Relaxed structures: SrCa3Ag4

In SrCa3Ag4, one Ag atom in 16 (next to 2 Ag, 6 Ca and 1 Sr) was replaced by Zn or Pb. All runs used one cell of 32 atoms, in which the atoms and the lattice relaxed.

Zn substituting for Ag (next to 2 Ag, 6 Ca and 1 Sr) in SrCa3Ag4 (Pmm2), 1 in 16, relaxed in r2SCAN:
{"group": "Fmm2", "cell": {"a": 9.272, "b": 16.806, "c": 22.995}, "sites": [["Ag", "4a", 0, 0, 0.8547], ["Ag", "8b", 0.25, 0.25, 0.284], ["Ag", "8c", 0, 0.1245, 0.6129], ["Ag", "8c", 0, 0.125, 0.1126], ["Ag", "8c", 0, 0.2499, 0.8552], ["Ag", "8d", 0.2429, 0, 0.2864], ["Ag", "16e", 0.25, 0.1248, 0.5401], ["Ca", "8b", 0.25, 0.25, 0.1456], ["Ca", "8c", 0, 0.1246, 0.7519], ["Ca", "8c", 0, 0.1266, 0.2511], ["Ca", "8d", 0.2496, 0, 0.1463], ["Ca", "16e", 0.2494, 0.1255, 0.388], ["Sr", "4a", 0, 0, 0.4995], ["Sr", "4a", 0, 0, 0.9998], ["Sr", "8c", 0, 0.2496, 0.5], ["Zn", "4a", 0, 0, 0.3523]]}

Zn substituting for Ag (next to 2 Ag, 6 Ca and 1 Sr) in SrCa3Ag4 (Pmm2), 1 in 16, relaxed in PBEsol:
{"group": "Fmm2", "cell": {"a": 9.197, "b": 16.516, "c": 22.691}, "sites": [["Ag", "4a", 0, 0, 0.1449], ["Ag", "8b", 0.25, 0.25, 0.216], ["Ag", "8c", 0, 0.1244, 0.3872], ["Ag", "8c", 0, 0.1249, 0.8875], ["Ag", "8c", 0, 0.2496, 0.6445], ["Ag", "8d", 0.2433, 0, 0.7136], ["Ag", "16e", 0.2499, 0.1247, 0.4603], ["Ca", "8b", 0.25, 0.25, 0.3549], ["Ca", "8c", 0, 0.1246, 0.2481], ["Ca", "8c", 0, 0.1267, 0.7492], ["Ca", "8d", 0.2495, 0, 0.8541], ["Ca", "16e", 0.2498, 0.1257, 0.1111], ["Sr", "4a", 0, 0, 0.0001], ["Sr", "4a", 0, 0, 0.5005], ["Sr", "8c", 0, 0.2496, 0.4998], ["Zn", "4a", 0, 0, 0.6475]]}

Pb substituting for Ag (next to 2 Ag, 6 Ca and 1 Sr) in SrCa3Ag4 (Pmm2), 1 in 16, relaxed in r2SCAN:
{"group": "Fmm2", "cell": {"a": 9.372, "b": 16.649, "c": 23.243}, "sites": [["Ag", "4a", 0, 0, 0.146], ["Ag", "8b", 0.25, 0.25, 0.2167], ["Ag", "8c", 0, 0.1259, 0.8871], ["Ag", "8c", 0, 0.1273, 0.3875], ["Ag", "8c", 0, 0.2499, 0.1464], ["Ag", "8d", 0.2465, 0, 0.218], ["Ag", "16e", 0.2482, 0.1266, 0.9588], ["Ca", "8b", 0.25, 0.25, 0.3537], ["Ca", "8c", 0, 0.124, 0.2495], ["Ca", "8c", 0, 0.1243, 0.7487], ["Ca", "8d", 0.2498, 0, 0.3544], ["Ca", "16e", 0.2448, 0.1264, 0.1127], ["Pb", "4a", 0, 0, 0.6374], ["Sr", "4a", 0, 0, 0.4953], ["Sr", "4a", 0, 0, 0.9993], ["Sr", "8c", 0, 0.249, 0.5007]]}

Pb substituting for Ag (next to 2 Ag, 6 Ca and 1 Sr) in SrCa3Ag4 (Pmm2), 1 in 16, relaxed in PBEsol:
{"group": "Fmm2", "cell": {"a": 9.313, "b": 16.332, "c": 22.923}, "sites": [["Ag", "4a", 0, 0, 0.1457], ["Ag", "8b", 0.25, 0.25, 0.2166], ["Ag", "8c", 0, 0.1259, 0.8876], ["Ag", "8c", 0, 0.1272, 0.3874], ["Ag", "8c", 0, 0.2479, 0.646], ["Ag", "8d", 0.2473, 0, 0.2173], ["Ag", "16e", 0.2483, 0.1264, 0.9593], ["Ca", "8b", 0.25, 0.25, 0.3543], ["Ca", "8c", 0, 0.1244, 0.2491], ["Ca", "8c", 0, 0.125, 0.7497], ["Ca", "8d", 0.2495, 0, 0.3546], ["Ca", "16e", 0.2426, 0.1266, 0.1117], ["Pb", "4a", 0, 0, 0.638], ["Sr", "4a", 0, 0, 0.4952], ["Sr", "4a", 0, 0, 0.9993], ["Sr", "8c", 0, 0.2483, 0.5007]]}
